Relaxed structures: Rh2NiSn

In Rh2NiSn, one Ni atom in 8 was replaced by Fe, Cu or Pt. All runs used one cell of 32 atoms, in which the atoms and the lattice relaxed.

Rh2NiSn (Fm-3m), spin-polarized, relaxed in r2SCAN:
{"group": "Fm-3m", "cell": {"a": 6.14}, "sites": [["Ni", "4a", 0, 0, 0], ["Rh", "8c", 0.25, 0.25, 0.25], ["Sn", "4b", 0, 0, 0.5]]}

Fe substituting for Ni in Rh2NiSn (Fm-3m), 1 in 8, spin-polarized, relaxed in r2SCAN:
{"group": "Fm-3m", "cell": {"a": 12.306}, "sites": [["Fe", "4a", 0, 0, 0], ["Ni", "4b", 0, 0, 0.5], ["Ni", "24d", 0, 0.25, 0.25], ["Rh", "32f", 0.1237, 0.1237, 0.1237], ["Rh", "32f", 0.126, 0.126, 0.374], ["Sn", "8c", 0.25, 0.25, 0.25], ["Sn", "24e", 0, 0, 0.2534]]}

Fe substituting for Ni in Rh2NiSn (Fm-3m), 1 in 8, spin-polarized, relaxed in PBEsol:
{"group": "Fm-3m", "cell": {"a": 12.229}, "sites": [["Fe", "4a", 0, 0, 0], ["Ni", "4b", 0, 0, 0.5], ["Ni", "24d", 0, 0.25, 0.25], ["Rh", "32f", 0.1238, 0.1238, 0.1238], ["Rh", "32f", 0.1262, 0.1262, 0.3738], ["Sn", "8c", 0.25, 0.25, 0.25], ["Sn", "24e", 0, 0, 0.2529]]}

Cu substituting for Ni in Rh2NiSn (Fm-3m), 1 in 8, spin-polarized, relaxed in r2SCAN:
{"group": "Fm-3m", "cell": {"a": 12.298}, "sites": [["Cu", "4a", 0, 0, 0], ["Ni", "4b", 0, 0, 0.5], ["Ni", "24d", 0, 0.25, 0.25], ["Rh", "32f", 0.1244, 0.1244, 0.3756], ["Rh", "32f", 0.1263, 0.1263, 0.1263], ["Sn", "8c", 0.25, 0.25, 0.25], ["Sn", "24e", 0, 0, 0.2486]]}

Cu substituting for Ni in Rh2NiSn (Fm-3m), 1 in 8, spin-polarized, relaxed in PBEsol:
{"group": "Fm-3m", "cell": {"a": 12.222}, "sites": [["Cu", "4a", 0, 0, 0], ["Ni", "4b", 0, 0, 0.5], ["Ni", "24d", 0, 0.25, 0.25], ["Rh", "32f", 0.1248, 0.1248, 0.3752], ["Rh", "32f", 0.1259, 0.1259, 0.1259], ["Sn", "8c", 0.25, 0.25, 0.25], ["Sn", "24e", 0, 0, 0.25]]}

Pt substituting for Ni in Rh2NiSn (Fm-3m), 1 in 8, spin-polarized, relaxed in r2SCAN:
{"group": "Fm-3m", "cell": {"a": 12.339}, "sites": [["Ni", "4b", 0, 0, 0.5], ["Ni", "24d", 0, 0.25, 0.25], ["Pt", "4a", 0, 0, 0], ["Rh", "32f", 0.1238, 0.1238, 0.3762], ["Rh", "32f", 0.1284, 0.1284, 0.1284], ["Sn", "8c", 0.25, 0.25, 0.25], ["Sn", "24e", 0, 0, 0.2476]]}

Pt substituting for Ni in Rh2NiSn (Fm-3m), 1 in 8, spin-polarized, relaxed in PBEsol:
{"group": "Fm-3m", "cell": {"a": 12.262}, "sites": [["Ni", "4b", 0, 0, 0.5], ["Ni", "24d", 0, 0.25, 0.25], ["Pt", "4a", 0, 0, 0], ["Rh", "32f", 0.124, 0.124, 0.376], ["Rh", "32f", 0.1281, 0.1281, 0.1281], ["Sn", "8c", 0.25, 0.25, 0.25], ["Sn", "24e", 0, 0, 0.2487]]}
